Relaxed structures: W2Mo8Cr

Films of W2Mo8Cr were cut with (001) or (100) faces. Each has the bulk's composition, and bare surfaces. Indices refer to the conventional cell of the ordered crystal (C2/m). The in-plane lattice was held at the bulk's, and all atoms relaxed.

The (001) surface of W2Mo8Cr (C2/m), 13.4 Å film, relaxed in r2SCAN:
22
Lattice="3.1316 0 0 -1.5658 7.9769 0 0 0 25.7862" pbc="T T F"
Mo 1.566 5.628 6.678
W 1.566 2.487 7.241
Mo 0 7.27 7.716
Mo 0 4.303 8.286
Mo 0 1.226 8.853
Cr 1.566 6.139 9.546
Mo 1.566 3.074 10.172
Mo 0 7.93 10.706
Mo 0 4.923 11.321
W 0 1.828 11.97
Mo 1.566 6.724 12.559
Mo 1.566 3.671 13.227
W 1.566 0.591 13.816
Mo 0 5.472 14.466
Mo 0 2.466 15.08
Mo 1.566 7.321 15.614
Cr 1.566 4.257 16.24
Mo 1.566 1.193 16.933
Mo 0 6.092 17.5
Mo 0 3.125 18.071
W 1.566 7.908 18.545
Mo 1.566 4.767 19.108

The (001) surface of W2Mo8Cr (C2/m), 13.4 Å film, relaxed in PBEsol:
22
Lattice="3.1117 0 0 -1.5558 7.9263 0 0 0 25.7862" pbc="T T F"
Mo 1.556 5.577 6.724
W 1.556 2.47 7.266
Mo 0 7.241 7.743
Mo 0 4.283 8.324
Mo 0 1.211 8.881
Cr 1.556 6.099 9.561
Mo 1.556 3.054 10.185
Mo 0 7.882 10.716
Mo 0 4.894 11.333
W 0 1.816 11.977
Mo 1.556 6.679 12.561
Mo 1.556 3.65 13.225
W 1.556 0.587 13.81
Mo 0 5.436 14.453
Mo 0 2.448 15.071
Mo 1.556 7.276 15.601
Cr 1.556 4.231 16.225
Mo 1.556 1.192 16.905
Mo 0 6.047 17.462
Mo 0 3.088 18.043
W 1.556 7.859 18.52
Mo 1.556 4.753 19.062

The (001) surface of W2Mo8Cr (C2/m), 13.4 Å film, relaxed in r2SCAN+rVV10:
22
Lattice="3.1243 0 0 -1.5622 7.9587 0 0 0 25.7862" pbc="T T F"
Mo 1.562 5.61 6.688
W 1.562 2.48 7.247
Mo 0 7.259 7.724
Mo 0 4.296 8.299
Mo 0 1.221 8.863
Cr 1.562 6.124 9.552
Mo 1.562 3.066 10.176
Mo 0 7.911 10.71
Mo 0 4.912 11.324
W 0 1.823 11.973
Mo 1.562 6.708 12.561
Mo 1.562 3.663 13.225
W 1.562 0.59 13.814
Mo 0 5.459 14.462
Mo 0 2.46 15.076
Mo 1.562 7.305 15.61
Cr 1.562 4.248 16.234
Mo 1.562 1.192 16.923
Mo 0 6.076 17.487
Mo 0 3.112 18.062
W 1.562 7.892 18.539
Mo 1.562 4.761 19.098
